Relaxed structures: GdScSi

In GdScSi, every Si atom was replaced by Ga, Sn or Pb. Each began in the structure of GdScSi, and the atoms and the lattice relaxed within its symmetry.

GdScPb (I4/mmm), spin-polarized, relaxed in PBEsol (VASP):
{"group": "I4/mmm", "cell": {"a": 4.436, "c": 16.35}, "sites": [["Gd", "4e", 0, 0, 0.1744], ["Pb", "4e", 0, 0, 0.3705], ["Sc", "4c", 0, 0.5, 0]]}

GdScGa (I4/mmm), held on the lattice of GdScSi, spin-polarized, relaxed in PBEsol (VASP):
{"group": "I4/mmm", "cell": {"a": 4.167, "c": 15.452}, "sites": [["Ga", "4e", 0, 0, 0.3733], ["Gd", "4e", 0, 0, 0.1776], ["Sc", "4c", 0, 0.5, 0]]}
